Relaxed structures: C

Films of C with (10-10) faces were cut to different thicknesses. Hydrogen caps every broken bond. The in-plane lattice was held at the bulk's, and all atoms relaxed.

The (10-10) surface of C (P63/mmc), 4.3 Å film, hydrogen-capped, relaxed in PBEsol (GPAW):
12
Lattice="2.4969 0 0 0 4.1577 0 0 0 17.9939" pbc="T T F"
H 1.248 2.157 6.527
H 1.248 4.08 6.527
C 1.248 0.273 7.576
C 1.248 1.806 7.576
C 0 2.341 8.27
C 0 3.895 8.27
C 0 0.262 9.724
C 0 1.817 9.724
C 1.248 2.351 10.417
C 1.248 3.885 10.417
H 1.248 0.078 11.467
H 1.248 2.001 11.467

The (10-10) surface of C (P63/mmc), 6.5 Å film, hydrogen-capped, relaxed in PBEsol (GPAW):
16
Lattice="2.4969 0 0 0 4.1577 0 0 0 20.1598" pbc="T T F"
H 1.248 2.157 6.527
H 1.248 4.08 6.527
C 1.248 0.273 7.577
C 1.248 1.806 7.577
C 0 2.342 8.27
C 0 3.895 8.27
C 0 0.26 9.719
C 0 1.819 9.719
C 1.248 2.339 10.441
C 1.248 3.897 10.441
C 1.248 0.263 11.889
C 1.248 1.816 11.889
C 0 2.351 12.583
C 0 3.885 12.583
H 0 0.078 13.633
H 0 2.001 13.633

The (10-10) surface of C (P63/mmc), 8.7 Å film, hydrogen-capped, relaxed in PBEsol (GPAW):
20
Lattice="2.4969 0 0 0 4.1577 0 0 0 22.3257" pbc="T T F"
H 1.248 2.157 6.527
H 1.248 4.08 6.527
C 1.248 0.273 7.577
C 1.248 1.806 7.577
C 0 2.342 8.27
C 0 3.895 8.27
C 0 0.26 9.719
C 0 1.819 9.719
C 1.248 2.34 10.441
C 1.248 3.897 10.441
C 1.248 0.261 11.885
C 1.248 1.818 11.885
C 0 2.339 12.607
C 0 3.897 12.607
C 0 0.263 14.055
C 0 1.816 14.055
C 1.248 2.351 14.749
C 1.248 3.885 14.749
H 1.248 0.078 15.799
H 1.248 2.001 15.799

The (10-10) surface of C (P63/mmc), 10.8 Å film, hydrogen-capped, relaxed in PBEsol (GPAW):
24
Lattice="2.4969 0 0 0 4.1577 0 0 0 24.4915" pbc="T T F"
H 1.248 2.157 6.527
H 1.248 4.08 6.527
C 1.248 0.273 7.577
C 1.248 1.806 7.577
C 0 2.342 8.27
C 0 3.895 8.27
C 0 0.26 9.719
C 0 1.819 9.719
C 1.248 2.34 10.441
C 1.248 3.897 10.441
C 1.248 0.261 11.885
C 1.248 1.818 11.885
C 0 2.34 12.607
C 0 3.897 12.607
C 0 0.261 14.051
C 0 1.818 14.051
C 1.248 2.339 14.772
C 1.248 3.897 14.772
C 1.248 0.263 16.221
C 1.248 1.816 16.221
C 0 2.351 16.915
C 0 3.885 16.915
H 0 0.078 17.965
H 0 2.001 17.965
